Relaxed structures: HfTi3O8

In HfTi3O8, every Ti atom was replaced by Ge, Zr or Sn. Each began in the structure of HfTi3O8, and the atoms and the lattice relaxed within its symmetry.

HfGe3O8 (Cm), relaxed in PBEsol (GPAW) (doubtful):
{"group": "Cm", "cell": {"a": 12.158, "b": 3.764, "c": 6.477, "beta": 106.2}, "sites": [["Ge", "2a", 0.1966, 0, 0.3058], ["Ge", "2a", 0.3065, 0.5, 0.7122], ["Ge", "2a", 0.3937, 0.5, 0.2756], ["Hf", "2a", 0.0985, 0, 0.7238], ["O", "2a", 0.0549, 0, 0.3746], ["O", "2a", 0.1312, 0, 0.0282], ["O", "2a", 0.1552, 0.5, 0.7157], ["O", "2a", 0.2352, 0.5, 0.3447], ["O", "2a", 0.2648, 0, 0.6357], ["O", "2a", 0.3549, 0, 0.289], ["O", "2a", 0.3799, 0.5, 0.9898], ["O", "2a", 0.4284, 0.5, 0.6048]]}

HfSn3O8 (Cm), relaxed in PBEsol (GPAW):
{"group": "Cm", "cell": {"a": 13.021, "b": 3.973, "c": 6.887, "beta": 107.0}, "sites": [["Hf", "2a", 0.101, 0, 0.7167], ["O", "2a", 0.0585, 0, 0.3837], ["O", "2a", 0.1283, 0, 0.0065], ["O", "2a", 0.1471, 0.5, 0.7119], ["O", "2a", 0.2382, 0.5, 0.3586], ["O", "2a", 0.2587, 0, 0.639], ["O", "2a", 0.3528, 0, 0.2911], ["O", "2a", 0.3826, 0.5, 0.9936], ["O", "2a", 0.4379, 0.5, 0.611], ["Sn", "2a", 0.1926, 0, 0.2968], ["Sn", "2a", 0.3059, 0.5, 0.7079], ["Sn", "2a", 0.3963, 0.5, 0.2833]]}

HfSn3O8 (Cm), held on the lattice of HfTi3O8, relaxed in PBEsol (GPAW):
{"group": "Cm", "cell": {"a": 12.459, "b": 3.81, "c": 6.644, "beta": 107.08}, "sites": [["Hf", "2a", 0.1012, 0, 0.7223], ["O", "2a", 0.0594, 0, 0.3905], ["O", "2a", 0.1075, 0, 0.0086], ["O", "2a", 0.1522, 0.5, 0.737], ["O", "2a", 0.2354, 0.5, 0.3562], ["O", "2a", 0.2627, 0, 0.6406], ["O", "2a", 0.3496, 0, 0.268], ["O", "2a", 0.3995, 0.5, 0.9931], ["O", "2a", 0.4365, 0.5, 0.6015], ["Sn", "2a", 0.1906, 0, 0.2933], ["Sn", "2a", 0.3093, 0.5, 0.7123], ["Sn", "2a", 0.3962, 0.5, 0.2765]]}
